Relaxed structures: Pd2InGa

In Pd2InGa, one In atom in 8 was replaced by Cd or Sn. All runs used one cell of 32 atoms, in which the atoms and the lattice relaxed.

Pd2InGa (P63/mmc), relaxed in r2SCAN+D3(BJ)-ATM:
{"group": "P6_3/mmc", "cell": {"a": 4.172, "c": 9.003}, "sites": [["Ga", "2a", 0, 0, 0], ["In", "2c", "1/3", "2/3", 0.25], ["Pd", "4f", "1/3", "2/3", 0.5909]]}

Pd2InGa (P63/mmc), relaxed in HSE06:
{"group": "P6_3/mmc", "cell": {"a": 4.177, "c": 9.116}, "sites": [["Ga", "2a", 0, 0, 0], ["In", "2c", "1/3", "2/3", 0.25], ["Pd", "4f", "1/3", "2/3", 0.5912]]}

Cd substituting for In in Pd2InGa (P63/mmc), 1 in 8, relaxed in r2SCAN:
{"group": "P-6m2", "cell": {"a": 8.339, "c": 9.115}, "sites": [["Cd", "1a", 0, 0, 0], ["Ga", "2h", "1/3", "2/3", 0.2547], ["Ga", "6n", 0.3317, 0.1658, 0.2449], ["In", "1f", "2/3", "1/3", 0.5], ["In", "3j", 0.0019, 0.501, 0], ["In", "3k", 0.166, 0.332, 0.5], ["Pd", "2g", 0, 0, 0.34], ["Pd", "2i", "2/3", "1/3", 0.1574], ["Pd", "6n", 0.1686, 0.3373, 0.16], ["Pd", "6n", 0.5013, 0.0025, 0.3422]]}

Cd substituting for In in Pd2InGa (P63/mmc), 1 in 8, relaxed in PBEsol:
{"group": "P-6m2", "cell": {"a": 8.331, "c": 8.957}, "sites": [["Cd", "1a", 0, 0, 0], ["Ga", "2h", "1/3", "2/3", 0.2547], ["Ga", "6n", 0.3316, 0.1658, 0.2446], ["In", "1f", "2/3", "1/3", 0.5], ["In", "3j", 0.0018, 0.5009, 0], ["In", "3k", 0.166, 0.3319, 0.5], ["Pd", "2g", 0, 0, 0.3391], ["Pd", "2i", "2/3", "1/3", 0.1584], ["Pd", "6n", 0.1685, 0.3369, 0.1606], ["Pd", "6n", 0.5012, 0.0023, 0.3412]]}

Cd substituting for In in Pd2InGa (P63/mmc), 1 in 8, relaxed in HSE06:
{"group": "P-6m2", "cell": {"a": 8.33, "c": 9.182}, "sites": [["Cd", "1a", 0, 0, 0], ["Ga", "2h", "1/3", "2/3", 0.2563], ["Ga", "6n", 0.3315, 0.1657, 0.2444], ["In", "1f", "2/3", "1/3", 0.5], ["In", "3j", 0.0023, 0.5012, 0], ["In", "3k", 0.166, 0.332, 0.5], ["Pd", "2g", 0, 0, 0.3403], ["Pd", "2i", "2/3", "1/3", 0.157], ["Pd", "6n", 0.169, 0.338, 0.1601], ["Pd", "6n", 0.5015, 0.003, 0.3424]]}

Sn substituting for In in Pd2InGa (P63/mmc), 1 in 8, relaxed in r2SCAN:
{"group": "P-6m2", "cell": {"a": 8.377, "c": 9.02}, "sites": [["Ga", "2h", "1/3", "2/3", 0.2436], ["Ga", "6n", 0.3348, 0.1674, 0.255], ["In", "1f", "2/3", "1/3", 0.5], ["In", "3j", 0.501, 0.002, 0], ["In", "3k", 0.1672, 0.3343, 0.5], ["Pd", "2g", 0, 0, 0.3423], ["Pd", "2i", "2/3", "1/3", 0.1599], ["Pd", "6n", 0.0025, 0.5012, 0.3399], ["Pd", "6n", 0.1649, 0.3297, 0.1581], ["Sn", "1a", 0, 0, 0]]}

Sn substituting for In in Pd2InGa (P63/mmc), 1 in 8, relaxed in PBEsol:
{"group": "P-6m2", "cell": {"a": 8.354, "c": 8.905}, "sites": [["Ga", "2h", "1/3", "2/3", 0.2438], ["Ga", "6n", 0.3347, 0.1674, 0.255], ["In", "1f", "2/3", "1/3", 0.5], ["In", "3j", 0.501, 0.0019, 0], ["In", "3k", 0.1672, 0.3344, 0.5], ["Pd", "2g", 0, 0, 0.3417], ["Pd", "2i", "2/3", "1/3", 0.1605], ["Pd", "6n", 0.0024, 0.5012, 0.3394], ["Pd", "6n", 0.1649, 0.3298, 0.1587], ["Sn", "1a", 0, 0, 0]]}

Sn substituting for In in Pd2InGa (P63/mmc), 1 in 8, relaxed in r2SCAN+D3(BJ)-ATM:
{"group": "P-6m2", "cell": {"a": 8.356, "c": 8.969}, "sites": [["Ga", "2h", "1/3", "2/3", 0.2435], ["Ga", "6n", 0.3348, 0.1674, 0.2551], ["In", "1f", "2/3", "1/3", 0.5], ["In", "3j", 0.501, 0.0019, 0], ["In", "3k", 0.1672, 0.3344, 0.5], ["Pd", "2g", 0, 0, 0.3422], ["Pd", "2i", "2/3", "1/3", 0.16], ["Pd", "6n", 0.0025, 0.5013, 0.3399], ["Pd", "6n", 0.1649, 0.3298, 0.1582], ["Sn", "1a", 0, 0, 0]]}

Sn substituting for In in Pd2InGa (P63/mmc), 1 in 8, relaxed in HSE06:
{"group": "P-6m2", "cell": {"a": 8.376, "c": 9.049}, "sites": [["Ga", "2h", "1/3", "2/3", 0.2421], ["Ga", "6n", 0.3349, 0.1675, 0.2553], ["In", "1f", "2/3", "1/3", 0.5], ["In", "3j", 0.5012, 0.0024, 0], ["In", "3k", 0.1672, 0.3343, 0.5], ["Pd", "2g", 0, 0, 0.3422], ["Pd", "2i", "2/3", "1/3", 0.1601], ["Pd", "6n", 0.0029, 0.5015, 0.3398], ["Pd", "6n", 0.1645, 0.3291, 0.1578], ["Sn", "1a", 0, 0, 0]]}
